Relaxed structures: GeS

In GeS at 2 GPa, every Ge atom was replaced by Sn or Pb. Each began in the structure of GeS, and the atoms and the lattice relaxed at 2 GPa within its symmetry.

SnS (Fm-3m), at 2 GPa, relaxed in PBEsol:
{"group": "Fm-3m", "cell": {"a": 5.685}, "sites": [["S", "4b", 0, 0, 0.5], ["Sn", "4a", 0, 0, 0]]}
